Relaxed structures: Sc3In2Al2N7

The amount of Zn in Sc3In2Al2N7 was varied, by putting it in place of one In atom in cells of 42 and 28 atoms. In each cell the atoms and the lattice relaxed.

Sc3In2Al2N7 (R-3m), relaxed in PBEsol (VASP):
{"group": "R-3m", "cell": {"a": 3.119, "c": 53.624}, "sites": [["Al", "6c", 0, 0, 0.427], ["In", "6c", 0, 0, 0.1409], ["N", "3b", 0, 0, 0.5], ["N", "6c", 0, 0, 0.0727], ["N", "6c", 0, 0, 0.2192], ["N", "6c", 0, 0, 0.3576], ["Sc", "3a", 0, 0, 0], ["Sc", "6c", 0, 0, 0.2848]]}

Zn substituting for In in Sc3In2Al2N7 (R-3m), 16.7% Zn, spin-polarized, relaxed in r2SCAN (VASP):
42
Lattice="-4.6781 -2.7009 -0.0001 0.0002 -5.4021 0 1.5595 0.9004 17.9137" pbc="T T T"
Sc -3.118 -5.402 0.012
Sc -1.559 -2.701 0.012
Sc 0 0 0.014
N -3.119 -3.601 1.313
N 0 -3.602 1.313
N -1.559 -0.9 1.313
Sc -1.562 -4.5 2.653
Sc -3.116 -1.799 2.653
Sc 0 -1.804 2.653
N -3.119 -5.402 3.927
N -1.56 -2.701 3.927
N 0 0 3.937
Al -3.139 -3.59 5.102
Al -0.001 -3.625 5.102
Al -1.54 -0.889 5.102
N -1.559 -4.503 6.145
N -3.122 -1.802 6.145
N -0.001 -1.799 6.145
In -3.119 -5.403 7.555
In -1.56 -2.701 7.555
Zn -0.002 -0.001 7.557
N -3.13 -3.595 8.941
N 0 -3.614 8.941
N -1.549 -0.894 8.941
In -1.555 -4.504 10.3
In -3.124 -1.803 10.3
In 0 -1.795 10.3
N -3.118 -5.401 11.767
N -1.558 -2.7 11.767
N 0.001 0.001 11.765
Al -3.116 -3.602 12.843
Al 0.001 -3.599 12.843
Al -1.56 -0.901 12.843
N -1.558 -4.501 13.983
N -3.118 -1.8 13.983
N 0.001 -1.8 13.983
Sc -3.118 -5.402 15.287
Sc -1.558 -2.7 15.287
Sc 0.001 0.001 15.287
N -3.118 -3.601 16.606
N 0.001 -3.601 16.606
N -1.559 -0.9 16.607

Zn substituting for In in Sc3In2Al2N7 (R-3m), 16.7% Zn, spin-polarized, relaxed in PBEsol (VASP):
42
Lattice="-4.6606 -2.6908 0 0.0001 -5.3818 0 1.5536 0.897 17.835" pbc="T T T"
Sc -3.107 -5.382 0.013
Sc -1.553 -2.691 0.013
Sc 0 0 0.014
N -3.108 -3.588 1.3
N 0 -3.588 1.3
N -1.553 -0.897 1.3
Sc -1.556 -4.483 2.629
Sc -3.105 -1.793 2.629
Sc 0 -1.797 2.629
N -3.108 -5.382 3.888
N -1.554 -2.691 3.888
N -0.001 0 3.897
Al -3.126 -3.578 5.065
Al -0.001 -3.609 5.065
Al -1.536 -0.887 5.065
N -1.553 -4.487 6.107
N -3.111 -1.796 6.108
N -0.001 -1.792 6.107
In -3.107 -5.382 7.517
In -1.554 -2.691 7.517
Zn 0 0 7.526
N -3.122 -3.579 8.898
N 0 -3.605 8.898
N -1.538 -0.888 8.898
In -1.55 -4.487 10.259
In -3.11 -1.796 10.259
In 0 -1.79 10.259
N -3.106 -5.381 11.728
N -1.552 -2.69 11.728
N 0.001 0.001 11.726
Al -3.105 -3.588 12.802
Al 0.001 -3.586 12.802
Al -1.554 -0.897 12.802
N -1.553 -4.485 13.944
N -3.107 -1.794 13.944
N 0.001 -1.793 13.944
Sc -3.107 -5.382 15.233
Sc -1.553 -2.691 15.233
Sc 0 0 15.232
N -3.107 -3.588 16.54
N 0 -3.588 16.54
N -1.553 -0.897 16.54

Zn substituting for In in Sc3In2Al2N7 (R-3m), 25% Zn, spin-polarized, relaxed in r2SCAN (VASP):
28
Lattice="1.5587 2.6997 0 -1.5587 2.6997 0 -1.5587 -0.8999 35.6358" pbc="T T T"
Sc -1.559 2.7 0.104
N 0 1.8 1.408
Sc 0 3.6 2.741
N -1.559 2.7 4.019
Al 0 1.8 5.198
N 0 3.6 6.189
Zn -1.559 2.7 7.491
N 0 1.8 8.771
In 0 3.6 10.129
N -1.559 2.7 11.589
Al 0 1.8 12.682
N 0 3.6 13.806
Sc -1.559 2.7 15.12
N 0 1.8 16.436
Sc 0 3.6 17.751
N -1.559 2.7 19.065
Sc 0 1.8 20.383
N -1.559 0.9 21.697
Al -1.559 2.7 22.819
N 0 1.8 23.919
In -1.559 0.9 25.356
N -1.559 2.7 26.741
In 0 1.8 28.13
N -1.559 0.9 29.563
Al -1.559 2.7 30.668
N 0 1.8 31.785
Sc -1.559 0.9 33.106
N -1.559 2.7 34.417

Zn substituting for In in Sc3In2Al2N7 (R-3m), 25% Zn, spin-polarized, relaxed in PBEsol (VASP):
28
Lattice="1.5527 2.6894 0 -1.5527 2.6894 0 -1.5527 -0.8965 35.4817" pbc="T T T"
Sc -1.553 2.689 0.108
N 0 1.793 1.394
Sc 0 3.586 2.721
N -1.553 2.689 3.979
Al 0 1.793 5.164
N 0 3.586 6.161
Zn -1.553 2.689 7.453
N 0 1.793 8.725
In 0 3.586 10.084
N -1.553 2.689 11.553
Al 0 1.793 12.639
N 0 3.586 13.768
Sc -1.553 2.689 15.064
N 0 1.793 16.371
Sc 0 3.586 17.671
N -1.553 2.689 18.976
Sc 0 1.793 20.279
N -1.553 0.896 21.582
Al -1.553 2.689 22.701
N 0 1.793 23.803
In -1.553 0.896 25.24
N -1.553 2.689 26.627
In 0 1.793 28.013
N -1.553 0.896 29.451
Al -1.553 2.689 30.552
N 0 1.793 31.672
Sc -1.553 0.896 32.978
N -1.553 2.689 34.276
